MnPd2Au3Ni6 (Pmm2)

This crystal was modelled from CoPd5Ni6 (Pmm2; itself made from Ni by substitution) by replacing Co by Mn, then replacing 60% of the Pd by Au in an ordered pattern.

VASP relaxed the cell in PBEsol, with PBE PAW potentials (Mn_pv, Ni, Pd, Au), a 500 eV cutoff, Gaussian smearing of 0.1 eV. That geometry also served for r2SCAN (VASP). A copy was also relaxed with the machine-learned potential MACE-MPA-0.

Computing times, on virtual CPUs of a shared Intel Xeon server
Method | k-points | One run
PBEsol (VASP) | 12×7×2 | 2.4 min on 16 CPUs
r2SCAN (VASP) | 12×7×2 | 9.3 min on 16 CPUs
MACE-MPA-0 | n/a | under 1 s on 1 CPU
One run is the wall time to compute the 12-atom cell from scratch, at fixed geometry with those k-points, plus any analysis of its bands, orbitals and charges, which differs between methods.

The formation energy's elemental references include antiferromagnetic fcc Mn. The density of states is a broadened average over interpolated bands, and can be 20% or more from the value at the Fermi level itself. The spins were started parallel, and another order may lie lower.

The crystal is orthorhombic (Pmm2). Its primitive cell in extended XYZ format, in Å:
12
Lattice="2.7164 0 0 0 4.3014 0 0 0 13.455" pbc="T T T"
Mn 0 0 8.142
Ni 0 2.151 9.599
Ni 1.358 0 10.183
Ni 1.358 2.151 7.656
Ni 1.358 0 6.072
Ni 0 0 3.883
Ni 0 2.151 0.716
Au 1.358 2.151 11.778
Au 0 2.151 5.472
Au 1.358 0 1.532
Pd 0 0 12.601
Pd 1.358 2.151 3.096

Property | PBEsol | MACE-MPA-0 | r2SCAN
Formation energy (eV/atom) | 0.091 | 0.081 | n/a
Spin moment per atom (μB) | 0.58 | n/a | 0.69
Volume per atom (Å³) | 13.10 | 13.87 | n/a
Bulk modulus (GPa) | n/a | 156 | n/a
Density of states within 0.4 eV of E_F (states/eV per atom) | 1.43 | n/a | 0.91

It has no band gap in PBEsol, and the states at the Fermi level are mainly Ni d. In Quantum ESPRESSO, PBEsol converged to another spin state.

At 0 K, MACE-MPA-0 finds no imaginary vibration in a supercell of 48 atoms. In PBEsol it is unstable against its elements.